Trigonal In3Al2P2Bi3 from first principles

In3Al2P2Bi3 was built from In3Ga2P2Sb3 (R3m; itself made from InSb by substitution) by replacing Ga by Al, then replacing Sb by Bi.

How was it computed?
Structure relaxed by r2SCAN in our DFT code. Relaxed separately: PBEsol (our DFT code), the machine-learned potential MACE-MPA-0 and the hybrid HISS (our DFT code).

Computing times, on virtual CPUs of a shared AMD EPYC server
Method | k-points | One run
r2SCAN (our DFT code) | 8×8×8 | 2.8 min on 1 CPU
PBEsol (our DFT code) | 8×8×8 | 90 s on 1 CPU
r2SCAN+SOC (our DFT code) | 8×8×8 | 1.9 min on 4 CPUs
HSE06 (our DFT code) | 8×8×8 | 1.9 min on 16 CPUs
HISS (our DFT code) | 8×8×8 | 1.7 min on 16 CPUs
MACE-MPA-0 | n/a | under 1 s on 1 CPU
One run is the wall time to compute the 10-atom cell from scratch, at fixed geometry with those k-points, plus any analysis of its bands, orbitals and charges, which differs between methods.

The formation energy's elemental references include orthorhombic P. HISS tends to make a metal's bands too wide and its moments too large, so a GGA is often nearer to measurement. HISS is a doubly range-separated hybrid on PBE, with exact exchange only at middle range. The density of states is a broadened average over interpolated bands, and can be 20% or more from the value at the Fermi level itself.

Where are the atoms?
The crystal is trigonal, R3m (No. 160, hexagonal axes), with a = 4.403 Å, c = 54.705 Å. Its sites are P 3a (0, 0, 0.9457), 3a (0, 0, 0.5514); Al 3a (0, 0, 0.2075), 3a (0, 0, 0.3980); In 3a (0, 0, 0.9923), 3a (0, 0, 0.5988), 3a (0, 0, 0.8019); Bi 3a (0, 0, 0.1573), 3a (0, 0, 0.7489), 3a (0, 0, 0.3481).

What is known of its stability?
At 0 K, r2SCAN finds no imaginary vibration at the zone centre, though MACE-MPA-0 finds a vibration that is very soft or unstable.

What does the calculation predict?
Formation energy (eV/atom): r2SCAN gives −0.095, PBEsol gives 0.033, MACE-MPA-0 gives −0.007
Volume per atom (Å³): r2SCAN gives 30.61, PBEsol gives 30.21, MACE-MPA-0 gives 30.99, HISS gives 29.89
Bulk modulus (GPa): MACE-MPA-0 gives 45
Density of states at E_F (states/eV per atom): r2SCAN gives 0.07, PBEsol gives 0.14, HISS gives 0.03
Highest phonon at Γ (cm⁻¹): r2SCAN gives 311, PBEsol gives 304, MACE-MPA-0 gives 310

It has no band gap in r2SCAN. It has none in HSE06 or HISS either. GAM in the program VASP disagrees on the formation energy, giving 0.343 eV/atom.